Relaxed structures: Te

Films of Te with (001) faces were cut to different thicknesses. Each has the bulk's composition, and bare surfaces. The in-plane lattice was held at the bulk's, and all atoms relaxed.

Te (Pm-3m), relaxed in mBEEF (VASP):
{"group": "Pm-3m", "cell": {"a": 3.145}, "sites": [["Te", "1a", 0, 0, 0]]}

The (001) surface of Te (Pm-3m), 6.5 Å film, relaxed in r2SCAN (our DFT code):
2
Lattice="3.1874 0.0085 0 -0.0085 3.1874 0 0 0 16.2404" pbc="T T F"
Te 1.594 0.004 6.511
Te 1.594 0.004 9.729

The (001) surface of Te (Pm-3m), 6.5 Å film, relaxed in PBEsol (VASP):
2
Lattice="3.1496 0.0084 0 -0.0084 3.1496 0 0 0 16.2404" pbc="T T F"
Te 1.575 0.004 6.545
Te 1.575 0.004 9.695

The (001) surface of Te (Pm-3m), 6.5 Å film, relaxed in LDA (our DFT code):
2
Lattice="3.1328 0.0084 0 -0.0084 3.1328 0 0 0 16.2404" pbc="T T F"
Te 1.566 0.004 6.559
Te 1.566 0.004 9.681

The (001) surface of Te (Pm-3m), 9.7 Å film, relaxed in r2SCAN (our DFT code):
3
Lattice="3.1874 0.0085 0 -0.0085 3.1874 0 0 0 19.4808" pbc="T T F"
Te 1.594 0.004 6.707
Te 1.594 0.004 9.74
Te 1.594 0.004 12.774

The (001) surface of Te (Pm-3m), 9.7 Å film, relaxed in PBEsol (VASP):
3
Lattice="3.1496 0.0084 0 -0.0084 3.1496 0 0 0 19.4808" pbc="T T F"
Te 1.575 0.004 6.708
Te 1.575 0.004 9.74
Te 1.575 0.004 12.773

The (001) surface of Te (Pm-3m), 9.7 Å film, relaxed in LDA (our DFT code):
3
Lattice="3.1328 0.0084 0 -0.0084 3.1328 0 0 0 19.4808" pbc="T T F"
Te 1.566 0.004 6.72
Te 1.566 0.004 9.74
Te 1.566 0.004 12.761

The (001) surface of Te (Pm-3m), 9.7 Å film, relaxed in mBEEF (VASP):
3
Lattice="3.1449 0.0084 0 -0.0084 3.1449 0 0 0 19.4808" pbc="T T F"
Te 1.572 0.004 6.718
Te 1.572 0.004 9.74
Te 1.572 0.004 12.763

The (001) surface of Te (Pm-3m), 13.0 Å film, relaxed in r2SCAN (our DFT code):
4
Lattice="3.1874 0.0085 0 -0.0085 3.1874 0 0 0 22.7212" pbc="T T F"
Te 1.594 0.004 6.627
Te 1.594 0.004 9.852
Te 1.594 0.004 12.869
Te 1.594 0.004 16.094

The (001) surface of Te (Pm-3m), 13.0 Å film, relaxed in PBEsol (VASP):
4
Lattice="3.1496 0.0084 0 -0.0084 3.1496 0 0 0 22.7212" pbc="T T F"
Te 1.575 0.004 6.69
Te 1.575 0.004 9.855
Te 1.575 0.004 12.866
Te 1.575 0.004 16.031

The (001) surface of Te (Pm-3m), 13.0 Å film, relaxed in LDA (our DFT code):
4
Lattice="3.1328 0.0084 0 -0.0084 3.1328 0 0 0 22.7212" pbc="T T F"
Te 1.566 0.004 6.722
Te 1.566 0.004 9.862
Te 1.566 0.004 12.859
Te 1.566 0.004 15.999

The (001) surface of Te (Pm-3m), 13.0 Å film, relaxed in mBEEF (VASP):
4
Lattice="3.1449 0.0084 0 -0.0084 3.1449 0 0 0 22.7212" pbc="T T F"
Te 1.572 0.004 6.681
Te 1.572 0.004 9.87
Te 1.572 0.004 12.851
Te 1.572 0.004 16.04

The (001) surface of Te (Pm-3m), 16.2 Å film, relaxed in r2SCAN (our DFT code):
5
Lattice="3.1874 0.0085 0 -0.0085 3.1874 0 0 0 25.9617" pbc="T T F"
Te 1.594 0.004 6.684
Te 1.594 0.004 9.824
Te 1.594 0.004 12.981
Te 1.594 0.004 16.138
Te 1.594 0.004 19.277

The (001) surface of Te (Pm-3m), 16.2 Å film, relaxed in PBEsol (VASP):
5
Lattice="3.1496 0.0084 0 -0.0084 3.1496 0 0 0 25.9617" pbc="T T F"
Te 1.575 0.004 6.749
Te 1.575 0.004 9.859
Te 1.575 0.004 12.981
Te 1.575 0.004 16.102
Te 1.575 0.004 19.212

The (001) surface of Te (Pm-3m), 16.2 Å film, relaxed in LDA (our DFT code):
5
Lattice="3.1328 0.0084 0 -0.0084 3.1328 0 0 0 25.9617" pbc="T T F"
Te 1.566 0.004 6.788
Te 1.566 0.004 9.879
Te 1.566 0.004 12.981
Te 1.566 0.004 16.083
Te 1.566 0.004 19.174

The (001) surface of Te (Pm-3m), 16.2 Å film, relaxed in mBEEF (VASP):
5
Lattice="3.1449 0.0084 0 -0.0084 3.1449 0 0 0 25.9617" pbc="T T F"
Te 1.572 0.004 6.754
Te 1.572 0.004 9.88
Te 1.572 0.004 12.981
Te 1.572 0.004 16.082
Te 1.572 0.004 19.207
